Relaxed structures: Zn3Cd2S2Te3

In Zn3Cd2S2Te3, every Zn atom was replaced by Mg or Hg. Each began in the structure of Zn3Cd2S2Te3, and the atoms and the lattice relaxed within its symmetry.

Zn3Cd2S2Te3 (Cm), relaxed in r2SCAN (VASP):
{"group": "Cm", "cell": {"a": 22.063, "b": 4.235, "c": 6.01, "beta": 105.55}, "sites": [["Cd", "2a", 0.1067, 0, 0.0772], ["Cd", "2a", 0.2932, 0, 0.3261], ["S", "2a", 0.2068, 0, 0.9388], ["S", "2a", 0.2952, 0.5, 0.5749], ["Te", "2a", 0.1089, 0.5, 0.3833], ["Te", "2a", 0.397, 0, 0.1338], ["Te", "2a", 0.493, 0.5, 0.7268], ["Zn", "2a", 0.2102, 0.5, 0.7419], ["Zn", "2a", 0.3892, 0.5, 0.8695], ["Zn", "2a", 0.4998, 0, 0.4778]]}

Zn3Cd2S2Te3 (Cm), relaxed in PBEsol (VASP):
{"group": "Cm", "cell": {"a": 21.9, "b": 4.203, "c": 5.96, "beta": 105.58}, "sites": [["Cd", "2a", 0.107, 0, 0.0781], ["Cd", "2a", 0.2932, 0, 0.326], ["S", "2a", 0.2068, 0, 0.9391], ["S", "2a", 0.295, 0.5, 0.5734], ["Te", "2a", 0.1089, 0.5, 0.3834], ["Te", "2a", 0.3968, 0, 0.1335], ["Te", "2a", 0.4933, 0.5, 0.7279], ["Zn", "2a", 0.2101, 0.5, 0.7429], ["Zn", "2a", 0.3893, 0.5, 0.8685], ["Zn", "2a", 0.4996, 0, 0.4773]]}

Mg3Cd2S2Te3 (Cm), relaxed in PBEsol (VASP):
{"group": "Cm", "cell": {"a": 22.886, "b": 4.361, "c": 6.05, "beta": 105.23}, "sites": [["Cd", "2a", 0.1095, 0, 0.0845], ["Cd", "2a", 0.2903, 0, 0.3228], ["Mg", "2a", 0.0004, 0.5, 0.4728], ["Mg", "2a", 0.2115, 0.5, 0.751], ["Mg", "2a", 0.388, 0.5, 0.8576], ["S", "2a", 0.2061, 0, 0.9489], ["S", "2a", 0.2933, 0.5, 0.5541], ["Te", "2a", 0.1109, 0.5, 0.3709], ["Te", "2a", 0.3912, 0, 0.14], ["Te", "2a", 0.4988, 0.5, 0.7475]]}

Cd2Hg3S2Te3 (Cm), relaxed in PBEsol (VASP):
{"group": "Cm", "cell": {"a": 22.994, "b": 4.419, "c": 6.21, "beta": 105.59}, "sites": [["Cd", "2a", 0.1104, 0, 0.1353], ["Cd", "2a", 0.2907, 0, 0.253], ["Hg", "2a", 0.2078, 0.5, 0.6755], ["Hg", "2a", 0.392, 0.5, 0.9149], ["Hg", "2a", 0.4991, 0, 0.5269], ["S", "2a", 0.2064, 0, 0.4519], ["S", "2a", 0.2944, 0.5, 0.0435], ["Te", "2a", 0.0007, 0, 0.252], ["Te", "2a", 0.1084, 0.5, 0.859], ["Te", "2a", 0.3902, 0, 0.6379]]}
